Relaxed structures: Ba4B2N4O

In Ba4B2N4O, one B atom in 8 was replaced by Al, Ga or Ge. All runs used one cell of 44 atoms, in which the atoms and the lattice relaxed.

Ba4B2N4O (Cmce), relaxed in HSE06:
{"group": "Cmce", "cell": {"a": 15.759, "b": 7.288, "c": 7.317}, "sites": [["B", "8d", 0.1373, 0, 0.5], ["Ba", "8d", 0.1738, 0, 0], ["Ba", "8f", 0, 0.1947, 0.3054], ["N", "16g", 0.1341, 0.1298, 0.6287], ["O", "4a", 0, 0, 0]]}

Al substituting for B in Ba4B2N4O (Cmce), 1 in 8, relaxed in HSE06:
44
Lattice="7.9831 3.622 -0.0071 -0.0212 7.2758 7.3109 0.0462 -7.3581 7.393" pbc="T T T"
Ba 7.904 5.059 2.235
N 2.053 -0.927 2.743
N 5.859 2.653 2.751
O 0.047 3.62 3.649
Ba 2.787 3.648 3.626
O 0.074 -3.663 3.706
Ba 5.222 -0.083 3.695
B 2.192 0.015 3.68
B 5.825 3.594 3.705
N 2.248 0.947 4.636
N 5.923 4.549 4.641
Ba 0.03 -1.458 5.136
Ba 7.952 -1.467 5.906
Ba 0.182 2.128 5.858
N 5.642 8.443 6.097
N 2.204 -2.765 6.411
N 5.948 0.872 6.431
N 2.011 4.56 6.411
Ba 5.231 -3.709 7.317
Al 5.63 7.203 7.27
Ba 2.469 7.327 7.254
B 2.205 -3.712 7.354
O 7.997 -3.722 7.379
O 0.148 -0.06 7.359
Ba 2.831 -0.087 7.387
B 5.854 -0.063 7.382
Ba 5.247 3.537 7.425
B 2.193 3.633 7.36
N 2.093 -4.644 8.308
N 5.881 -1.013 8.321
N 2.243 2.683 8.301
N 5.849 6.047 8.508
Ba 0.079 -2.287 8.8
Ba 0.055 5.065 8.841
Ba 0.063 1.366 9.591
N 2.266 -1.039 10.089
N 5.95 2.616 10.077
B 2.199 -0.089 11.027
Ba 5.233 -0.059 10.994
Ba 2.787 3.57 11.05
B 5.828 3.575 11.004
N 2.027 0.867 11.946
N 5.817 4.527 11.944
Ba 7.957 2.098 12.429

Al substituting for B in Ba4B2N4O (Cmce), 1 in 8, relaxed in r2SCAN:
44
Lattice="8.0035 3.6324 -0.0075 -0.0183 7.2894 7.322 0.039 -7.3638 7.3963" pbc="T T T"
Ba 7.928 5.064 2.247
N 2.061 -0.929 2.747
N 5.871 2.665 2.751
Ba 2.801 3.657 3.631
O 0.068 -3.667 3.708
Ba 5.225 -0.075 3.702
B 2.205 0.016 3.685
O 0.044 3.627 3.655
B 5.83 3.607 3.707
N 2.259 0.951 4.642
N 5.933 4.564 4.645
Ba 0.028 -1.451 5.13
Ba 7.969 -1.455 5.917
Ba 0.181 2.141 5.871
N 5.665 8.466 6.108
N 2.208 -2.762 6.416
N 5.959 0.88 6.434
N 2.034 4.572 6.413
Ba 5.233 -3.702 7.33
Al 5.637 7.221 7.281
Ba 2.487 7.339 7.27
B 2.212 -3.711 7.361
O 8.009 -3.718 7.384
O 0.138 -0.056 7.363
Ba 2.839 -0.083 7.394
B 5.856 -0.055 7.386
Ba 5.25 3.55 7.421
B 2.207 3.642 7.365
N 2.094 -4.644 8.317
N 5.886 -1.006 8.326
N 2.239 2.689 8.308
N 5.855 6.061 8.522
Ba 0.068 -2.29 8.8
Ba 0.056 5.067 8.843
Ba 0.061 1.365 9.608
N 2.262 -1.033 10.095
N 5.952 2.629 10.085
B 2.21 -0.081 11.037
Ba 5.237 -0.051 11.003
B 5.833 3.59 11.014
Ba 2.803 3.582 11.06
N 2.041 0.877 11.96
N 5.835 4.542 11.958
Ba 7.977 2.123 12.433

Ga substituting for B in Ba4B2N4O (Cmce), 1 in 8, relaxed in HSE06:
44
Lattice="7.9854 3.627 0.0038 -0.0105 7.2843 7.318 0.0473 -7.3484 7.3819" pbc="T T T"
Ba 7.919 5.061 2.249
N 2.056 -0.919 2.745
N 5.858 2.653 2.752
Ba 2.789 3.648 3.634
O 0.079 -3.658 3.704
Ba 5.225 -0.062 3.712
B 2.199 0.022 3.682
O 0.043 3.622 3.656
B 5.829 3.593 3.706
N 2.253 0.953 4.638
N 5.933 4.547 4.642
Ba 0.042 -1.451 5.13
Ba 7.958 -1.455 5.914
Ba 0.174 2.136 5.863
N 5.628 8.478 6.093
N 2.21 -2.752 6.407
N 5.95 0.887 6.434
N 2.02 4.566 6.41
B 2.209 -3.701 7.349
Ba 5.234 -3.681 7.333
Ga 5.647 7.238 7.296
Ba 2.494 7.337 7.259
O 7.994 -3.709 7.38
O 0.149 -0.052 7.355
Ba 2.834 -0.073 7.383
B 5.857 -0.046 7.385
Ba 5.253 3.548 7.416
B 2.2 3.637 7.358
N 2.094 -4.633 8.302
N 5.889 -0.995 8.323
N 2.246 2.689 8.301
N 5.86 6.048 8.533
Ba 0.078 -2.276 8.795
Ba 0.075 5.075 8.845
Ba 0.077 1.373 9.598
N 2.267 -1.029 10.085
N 5.952 2.634 10.084
B 2.21 -0.078 11.024
Ba 5.242 -0.056 10.992
B 5.839 3.594 11.01
Ba 2.808 3.583 11.053
N 2.039 0.879 11.943
N 5.842 4.545 11.95
Ba 7.972 2.127 12.432

Ga substituting for B in Ba4B2N4O (Cmce), 1 in 8, relaxed in PBEsol:
44
Lattice="7.9007 3.5985 0.0022 -0.0083 7.2194 7.249 0.0368 -7.272 7.3015" pbc="T T T"
Ba 7.835 5.008 2.235
N 2.038 -0.925 2.707
N 5.79 2.625 2.707
B 2.186 0.025 3.647
O 0.042 3.591 3.621
Ba 2.765 3.619 3.592
O 0.069 -3.622 3.662
Ba 5.157 -0.049 3.673
B 5.754 3.57 3.668
N 2.245 0.966 4.607
N 5.864 4.531 4.608
Ba 0.035 -1.422 5.064
Ba 0.175 2.131 5.813
Ba 7.866 -1.423 5.862
N 5.575 8.422 6.023
N 2.185 -2.701 6.325
N 2.015 4.543 6.326
N 5.885 0.905 6.351
Ga 5.587 7.172 7.224
Ba 2.489 7.271 7.193
B 2.185 -3.657 7.273
O 7.896 -3.663 7.297
Ba 5.161 -3.635 7.258
Ba 2.804 -0.07 7.311
O 0.138 -0.043 7.281
B 5.779 -0.035 7.306
Ba 5.18 3.527 7.326
B 2.183 3.609 7.283
N 2.064 -4.595 8.231
N 5.81 -0.993 8.249
N 2.207 2.654 8.233
N 5.77 5.98 8.469
Ba 0.062 -2.256 8.692
Ba 0.072 5.024 8.743
Ba 0.073 1.356 9.511
N 2.235 -1.023 9.965
N 5.873 2.605 9.964
B 2.193 -0.066 10.911
Ba 5.174 -0.048 10.88
Ba 2.779 3.556 10.943
B 5.761 3.571 10.897
N 2.028 0.898 11.836
N 5.774 4.527 11.845
Ba 7.89 2.136 12.292

Ga substituting for B in Ba4B2N4O (Cmce), 1 in 8, relaxed in r2SCAN:
44
Lattice="8.0005 3.637 0.0037 -0.0093 7.3016 7.3327 0.0417 -7.3564 7.3874" pbc="T T T"
Ba 7.936 5.068 2.258
N 2.063 -0.921 2.75
N 5.864 2.664 2.754
Ba 2.799 3.658 3.639
O 0.073 -3.664 3.705
Ba 5.226 -0.054 3.718
B 2.21 0.024 3.688
O 0.041 3.632 3.663
B 5.832 3.606 3.71
N 2.262 0.959 4.645
N 5.937 4.562 4.648
Ba 0.038 -1.445 5.129
Ba 7.971 -1.447 5.926
Ba 0.17 2.152 5.879
N 5.645 8.5 6.109
N 2.214 -2.75 6.414
N 5.956 0.896 6.44
N 2.037 4.579 6.418
Ba 5.234 -3.678 7.346
Ga 5.654 7.256 7.311
Ba 2.517 7.352 7.277
B 2.215 -3.701 7.358
O 8.001 -3.709 7.386
Ba 2.84 -0.069 7.393
O 0.139 -0.045 7.365
B 5.858 -0.039 7.392
B 2.21 3.649 7.368
Ba 5.252 3.563 7.416
N 2.097 -4.634 8.312
N 5.89 -0.991 8.333
N 2.243 2.698 8.313
N 5.859 6.066 8.549
Ba 0.069 -2.279 8.8
Ba 0.071 5.083 8.85
Ba 0.076 1.375 9.618
N 2.267 -1.021 10.097
N 5.952 2.647 10.097
B 2.22 -0.069 11.038
Ba 5.244 -0.05 11.006
B 5.841 3.609 11.026
Ba 2.817 3.597 11.069
N 2.053 0.89 11.96
N 5.85 4.562 11.969
Ba 7.99 2.15 12.443

Ge substituting for B in Ba4B2N4O (Cmce), 1 in 8, spin-polarized, relaxed in HSE06:
44
Lattice="8.0409 3.513 -0.0515 -0.1522 7.2556 7.268 0.0985 -7.3445 7.3579" pbc="T T T"
Ba 7.899 4.928 2.222
N 2.064 -0.947 2.708
N 5.834 2.521 2.689
O 8.087 -0.14 3.63
B 2.19 0.008 3.637
B 5.807 3.463 3.64
O -0.01 3.615 3.616
Ba 2.74 3.6 3.615
Ba 5.299 -0.155 3.659
N 2.188 0.943 4.594
N 5.932 4.428 4.562
Ba 0.034 -1.423 5.069
Ba 8.024 -1.539 5.832
Ba 0.088 2.175 5.88
N 5.878 8.267 6.163
N 5.96 0.774 6.343
N 2.184 -2.76 6.363
N 1.793 4.533 6.446
Ge 5.304 6.86 7.036
Ba 5.313 -3.788 7.235
O 7.97 -3.78 7.295
B 2.225 -3.696 7.316
B 5.889 -0.155 7.303
O 0.159 -0.074 7.328
Ba 2.826 -0.08 7.305
Ba 2.21 7.316 7.316
Ba 5.282 3.37 7.37
B 2.151 3.622 7.362
N 2.111 -4.611 8.287
N 5.945 -1.093 8.252
N 2.366 2.646 8.254
N 6.151 6.033 8.33
Ba 7.773 8.477 8.618
Ba 0.116 -2.298 8.743
Ba 0.093 1.324 9.564
N 6.072 2.519 9.984
N 2.355 -1.019 10.082
Ba 5.28 -0.164 10.861
B 5.8 3.47 10.891
B 2.216 -0.065 11.011
Ba 2.673 3.643 10.954
N 5.647 4.425 11.817
N 1.927 0.888 11.907
Ba -0.016 -1.501 12.33

Ge substituting for B in Ba4B2N4O (Cmce), 1 in 8, spin-polarized, relaxed in PBEsol:
44
Lattice="7.9629 3.5341 -0.0759 -0.1199 7.1772 7.1917 0.0215 -7.2667 7.2809" pbc="T T T"
Ba 7.834 4.919 2.189
N 5.741 2.543 2.609
N 1.991 -0.963 2.682
Ba 5.204 -0.106 3.606
O 7.965 -0.087 3.569
B 2.161 -0.001 3.609
B 5.743 3.488 3.569
O 0.004 3.586 3.581
Ba 2.73 3.587 3.564
N 5.922 4.448 4.502
N 2.19 0.948 4.563
Ba 0.009 -1.399 4.998
Ba 7.913 -1.453 5.772
Ba 0.119 2.168 5.828
N 5.92 8.253 6.08
N 5.895 0.835 6.242
N 2.147 -2.707 6.29
N 1.888 4.519 6.326
Ge 5.267 6.815 6.871
Ba 5.192 -3.698 7.135
B 2.162 -3.651 7.249
O 7.841 -3.693 7.199
O 0.091 -0.065 7.249
B 5.773 -0.103 7.2
Ba 5.205 3.409 7.224
Ba 2.764 -0.082 7.254
B 2.134 3.596 7.278
Ba 2.242 7.215 7.28
N 2.002 -4.571 8.22
N 5.801 -1.052 8.152
N 2.207 2.603 8.187
N 5.988 6.024 8.279
Ba 7.687 8.413 8.482
Ba 0.041 -2.284 8.631
Ba 0.031 1.291 9.488
N 5.911 2.517 9.826
N 2.243 -1.009 9.945
Ba 5.185 -0.101 10.744
B 5.698 3.477 10.752
Ba 2.631 3.587 10.821
B 2.175 -0.049 10.889
N 5.631 4.436 11.696
N 1.933 0.912 11.802
Ba -0.039 -1.447 12.179

Ge substituting for B in Ba4B2N4O (Cmce), 1 in 8, spin-polarized, relaxed in r2SCAN:
44
Lattice="8.051 3.5259 -0.059 -0.1522 7.2662 7.2748 0.0845 -7.3546 7.3638" pbc="T T T"
Ba 7.914 4.938 2.226
N 2.069 -0.949 2.718
N 5.838 2.525 2.668
Ba 5.288 -0.153 3.65
O 8.091 -0.137 3.623
B 2.197 0.01 3.647
B 5.804 3.467 3.623
O -0.022 3.624 3.625
Ba 2.748 3.621 3.632
N 2.189 0.949 4.604
N 5.933 4.43 4.552
Ba 0.026 -1.422 5.063
Ba 8.027 -1.527 5.838
Ba 0.077 2.188 5.895
N 5.921 8.28 6.171
N 5.958 0.775 6.339
N 2.187 -2.756 6.368
N 1.838 4.55 6.427
Ge 5.304 6.881 7.038
Ba 5.3 -3.79 7.245
O 7.973 -3.78 7.295
B 2.224 -3.692 7.326
B 5.874 -0.156 7.3
O 0.126 -0.073 7.331
Ba 2.823 -0.08 7.313
Ba 5.273 3.389 7.348
Ba 2.226 7.334 7.331
B 2.157 3.634 7.356
N 2.096 -4.607 8.298
N 5.928 -1.096 8.251
N 2.319 2.651 8.257
N 6.137 6.042 8.341
Ba 7.791 8.486 8.61
Ba 0.09 -2.305 8.744
Ba 0.078 1.316 9.583
N 6.04 2.52 9.981
N 2.325 -1.01 10.088
Ba 5.273 -0.156 10.875
B 5.788 3.476 10.893
B 2.223 -0.053 11.022
Ba 2.682 3.638 10.96
N 5.666 4.433 11.823
N 1.956 0.905 11.924
Ba -0.02 -1.483 12.332
